Relaxed structures: CuAuBi2Te6

A uniaxial stress strained CuAuBi2Te6 along [001]. Positive strain is tensile. Indices refer to the conventional cell of the ordered crystal (Cm). The atoms and the rest of the lattice relaxed, so that the only stress is the imposed one.

CuAuBi2Te6 (Cm), +0.8% uniaxial strain along [001], relaxed in HSE06:
{"group": "Cm", "cell": {"a": 19.841, "b": 4.509, "c": 7.502, "beta": 90.0}, "sites": [["Au", "2a", 0.447, 0.5, 0.4916], ["Bi", "2a", 0.1597, 0.5, 0.5358], ["Bi", "2a", 0.3393, 0, 0.0313], ["Cu", "2a", 0.0592, 0, 0.0068], ["Te", "2a", 0.0679, 0, 0.6578], ["Te", "2a", 0.112, 0.5, 0.1197], ["Te", "2a", 0.2264, 0.5, 0.911], ["Te", "2a", 0.2699, 0, 0.4068], ["Te", "2a", 0.3824, 0, 0.6191], ["Te", "2a", 0.4362, 0.5, 0.1301]]}

CuAuBi2Te6 (Cm), +0.8% uniaxial strain along [001], relaxed in PBEsol:
{"group": "Cm", "cell": {"a": 19.627, "b": 4.449, "c": 7.446, "beta": 90.29}, "sites": [["Au", "2a", 0.4461, 0.5, 0.4953], ["Bi", "2a", 0.159, 0.5, 0.5326], ["Bi", "2a", 0.34, 0, 0.0278], ["Cu", "2a", 0.0603, 0, 0.0113], ["Te", "2a", 0.0658, 0, 0.6672], ["Te", "2a", 0.1117, 0.5, 0.1181], ["Te", "2a", 0.2292, 0.5, 0.907], ["Te", "2a", 0.2664, 0, 0.3994], ["Te", "2a", 0.3815, 0, 0.617], ["Te", "2a", 0.44, 0.5, 0.1343]]}

CuAuBi2Te6 (Cm), +0.8% uniaxial strain along [001], relaxed in r2SCAN:
{"group": "Cm", "cell": {"a": 19.937, "b": 4.488, "c": 7.512, "beta": 90.01}, "sites": [["Au", "2a", 0.448, 0.5, 0.4895], ["Bi", "2a", 0.1592, 0.5, 0.5357], ["Bi", "2a", 0.3397, 0, 0.0292], ["Cu", "2a", 0.059, 0, 0.0085], ["Te", "2a", 0.0663, 0, 0.663], ["Te", "2a", 0.1104, 0.5, 0.1189], ["Te", "2a", 0.2266, 0.5, 0.9111], ["Te", "2a", 0.2694, 0, 0.4062], ["Te", "2a", 0.383, 0, 0.618], ["Te", "2a", 0.4384, 0.5, 0.1298]]}

CuAuBi2Te6 (Cm), +1.6% uniaxial strain along [001], relaxed in HSE06:
{"group": "Cm", "cell": {"a": 19.776, "b": 4.501, "c": 7.562, "beta": 90.02}, "sites": [["Au", "2a", 0.4469, 0.5, 0.5077], ["Bi", "2a", 0.1596, 0.5, 0.4637], ["Bi", "2a", 0.3395, 0, 0.968], ["Cu", "2a", 0.0593, 0, 0.993], ["Te", "2a", 0.0677, 0, 0.3402], ["Te", "2a", 0.1127, 0.5, 0.8813], ["Te", "2a", 0.2265, 0.5, 0.0919], ["Te", "2a", 0.2698, 0, 0.5959], ["Te", "2a", 0.3817, 0, 0.3814], ["Te", "2a", 0.4364, 0.5, 0.8671]]}

CuAuBi2Te6 (Cm), +1.6% uniaxial strain along [001], relaxed in PBEsol:
{"group": "Cm", "cell": {"a": 19.535, "b": 4.442, "c": 7.505, "beta": 90.22}, "sites": [["Au", "2a", 0.446, 0.5, 0.4967], ["Bi", "2a", 0.1586, 0.5, 0.5323], ["Bi", "2a", 0.3402, 0, 0.0281], ["Cu", "2a", 0.0605, 0, 0.0119], ["Te", "2a", 0.0656, 0, 0.67], ["Te", "2a", 0.1127, 0.5, 0.117], ["Te", "2a", 0.2296, 0.5, 0.9028], ["Te", "2a", 0.2662, 0, 0.3964], ["Te", "2a", 0.3805, 0, 0.6168], ["Te", "2a", 0.4402, 0.5, 0.138]]}

CuAuBi2Te6 (Cm), +1.6% uniaxial strain along [001], relaxed in r2SCAN:
{"group": "Cm", "cell": {"a": 19.863, "b": 4.481, "c": 7.572, "beta": 90.03}, "sites": [["Au", "2a", 0.4479, 0.5, 0.5098], ["Bi", "2a", 0.159, 0.5, 0.464], ["Bi", "2a", 0.3398, 0, 0.9702], ["Cu", "2a", 0.0591, 0, 0.9912], ["Te", "2a", 0.066, 0, 0.3349], ["Te", "2a", 0.1112, 0.5, 0.8821], ["Te", "2a", 0.2269, 0.5, 0.0922], ["Te", "2a", 0.2693, 0, 0.5963], ["Te", "2a", 0.3823, 0, 0.3822], ["Te", "2a", 0.4386, 0.5, 0.8671]]}

CuAuBi2Te6 (Cm), +2.4% uniaxial strain along [001], relaxed in HSE06:
{"group": "Cm", "cell": {"a": 19.709, "b": 4.494, "c": 7.621, "beta": 90.06}, "sites": [["Au", "2a", 0.4467, 0.5, 0.5068], ["Bi", "2a", 0.1594, 0.5, 0.4629], ["Bi", "2a", 0.3397, 0, 0.9669], ["Cu", "2a", 0.0594, 0, 0.9929], ["Te", "2a", 0.0675, 0, 0.3383], ["Te", "2a", 0.1133, 0.5, 0.8824], ["Te", "2a", 0.2267, 0.5, 0.0948], ["Te", "2a", 0.2698, 0, 0.5987], ["Te", "2a", 0.381, 0, 0.3821], ["Te", "2a", 0.4365, 0.5, 0.8642]]}

CuAuBi2Te6 (Cm), +2.4% uniaxial strain along [001], relaxed in PBEsol:
{"group": "Cm", "cell": {"a": 19.439, "b": 4.436, "c": 7.564, "beta": 90.14}, "sites": [["Au", "2a", 0.4458, 0.5, 0.498], ["Bi", "2a", 0.1581, 0.5, 0.5321], ["Bi", "2a", 0.3404, 0, 0.0285], ["Cu", "2a", 0.0607, 0, 0.0126], ["Te", "2a", 0.0654, 0, 0.6727], ["Te", "2a", 0.1137, 0.5, 0.1157], ["Te", "2a", 0.2301, 0.5, 0.8987], ["Te", "2a", 0.2659, 0, 0.3935], ["Te", "2a", 0.3795, 0, 0.6166], ["Te", "2a", 0.4403, 0.5, 0.1416]]}

CuAuBi2Te6 (Cm), +2.4% uniaxial strain along [001], relaxed in r2SCAN:
{"group": "Cm", "cell": {"a": 19.79, "b": 4.475, "c": 7.632, "beta": 90.07}, "sites": [["Au", "2a", 0.4477, 0.5, 0.509], ["Bi", "2a", 0.1587, 0.5, 0.4635], ["Bi", "2a", 0.34, 0, 0.9693], ["Cu", "2a", 0.0593, 0, 0.991], ["Te", "2a", 0.0658, 0, 0.3329], ["Te", "2a", 0.1119, 0.5, 0.8835], ["Te", "2a", 0.2271, 0.5, 0.0954], ["Te", "2a", 0.2692, 0, 0.5988], ["Te", "2a", 0.3815, 0, 0.3826], ["Te", "2a", 0.4388, 0.5, 0.8643]]}

CuAuBi2Te6 (Cm), +2.4% uniaxial strain along [001], other dimensions held, relaxed in HSE06:
{"group": "Cm", "cell": {"a": 19.907, "b": 4.517, "c": 7.621, "beta": 90.03}, "sites": [["Au", "2a", 0.4467, 0.5, 0.4932], ["Bi", "2a", 0.1596, 0.5, 0.538], ["Bi", "2a", 0.3397, 0, 0.0341], ["Cu", "2a", 0.0589, 0, 0.0057], ["Te", "2a", 0.0678, 0, 0.6587], ["Te", "2a", 0.1127, 0.5, 0.1168], ["Te", "2a", 0.2259, 0.5, 0.9077], ["Te", "2a", 0.2706, 0, 0.4039], ["Te", "2a", 0.3818, 0, 0.6178], ["Te", "2a", 0.4362, 0.5, 0.1342]]}

CuAuBi2Te6 (Cm), +2.4% uniaxial strain along [001], other dimensions held, relaxed in PBEsol:
{"group": "Cm", "cell": {"a": 19.714, "b": 4.455, "c": 7.564, "beta": 90.36}, "sites": [["Au", "2a", 0.4462, 0.5, 0.4965], ["Bi", "2a", 0.1588, 0.5, 0.5334], ["Bi", "2a", 0.3402, 0, 0.0292], ["Cu", "2a", 0.0598, 0, 0.01], ["Te", "2a", 0.0657, 0, 0.6684], ["Te", "2a", 0.1124, 0.5, 0.1155], ["Te", "2a", 0.2287, 0.5, 0.9042], ["Te", "2a", 0.2672, 0, 0.3978], ["Te", "2a", 0.381, 0, 0.6166], ["Te", "2a", 0.4401, 0.5, 0.1386]]}

CuAuBi2Te6 (Cm), +2.4% uniaxial strain along [001], other dimensions held, relaxed in r2SCAN:
{"group": "Cm", "cell": {"a": 20.006, "b": 4.495, "c": 7.632, "beta": 90.06}, "sites": [["Au", "2a", 0.4479, 0.5, 0.4908], ["Bi", "2a", 0.159, 0.5, 0.5378], ["Bi", "2a", 0.3402, 0, 0.0314], ["Cu", "2a", 0.0587, 0, 0.0073], ["Te", "2a", 0.0661, 0, 0.6641], ["Te", "2a", 0.1111, 0.5, 0.1159], ["Te", "2a", 0.2261, 0.5, 0.9079], ["Te", "2a", 0.2701, 0, 0.4036], ["Te", "2a", 0.3824, 0, 0.6171], ["Te", "2a", 0.4386, 0.5, 0.1341]]}
